Relaxed structures: PtSi2

In PtSi2, every Si atom was replaced by Al or Sn. Each began in the structure of PtSi2, and the atoms and the lattice relaxed within its symmetry.

PtSi2 (Pnnm), relaxed in OFR2 (VASP):
{"group": "Pnnm", "cell": {"a": 5.608, "b": 6.037, "c": 2.815}, "sites": [["Pt", "2a", 0, 0, 0], ["Si", "4g", 0.1628, 0.3767, 0]]}

PtSn2 (Pnnm), unstable to distortion according to a learned potential, relaxed in r2SCAN (VASP):
{"group": "Pnnm", "cell": {"a": 6.15, "b": 6.516, "c": 3.494}, "sites": [["Pt", "2a", 0, 0, 0], ["Sn", "4g", 0.1966, 0.37, 0]]}

PtSn2 (Pnnm), unstable to distortion according to a learned potential, relaxed in PBEsol (VASP):
{"group": "Pnnm", "cell": {"a": 6.159, "b": 6.515, "c": 3.399}, "sites": [["Pt", "2a", 0, 0, 0], ["Sn", "4g", 0.1933, 0.3676, 0]]}

PtSn2 (Pnnm), unstable to distortion according to a learned potential, relaxed in OFR2 (VASP):
{"group": "Pnnm", "cell": {"a": 6.11, "b": 6.496, "c": 3.456}, "sites": [["Pt", "2a", 0, 0, 0], ["Sn", "4g", 0.1952, 0.3693, 0]]}

PtAl2 (Pnnm), held on the lattice of PtSi2, relaxed in r2SCAN (VASP):
{"group": "Pnnm", "cell": {"a": 5.622, "b": 6.048, "c": 2.822}, "sites": [["Al", "4g", 0.1788, 0.3616, 0], ["Pt", "2a", 0, 0, 0]]}

PtAl2 (Pnnm), held on the lattice of PtSi2, relaxed in PBEsol (VASP):
{"group": "Pnnm", "cell": {"a": 5.627, "b": 6.021, "c": 2.79}, "sites": [["Al", "4g", 0.177, 0.362, 0], ["Pt", "2a", 0, 0, 0]]}

PtAl2 (Pnnm), held on the lattice of PtSi2, relaxed in OFR2 (VASP):
{"group": "Pnnm", "cell": {"a": 5.609, "b": 6.036, "c": 2.815}, "sites": [["Al", "4g", 0.1772, 0.363, 0], ["Pt", "2a", 0, 0, 0]]}
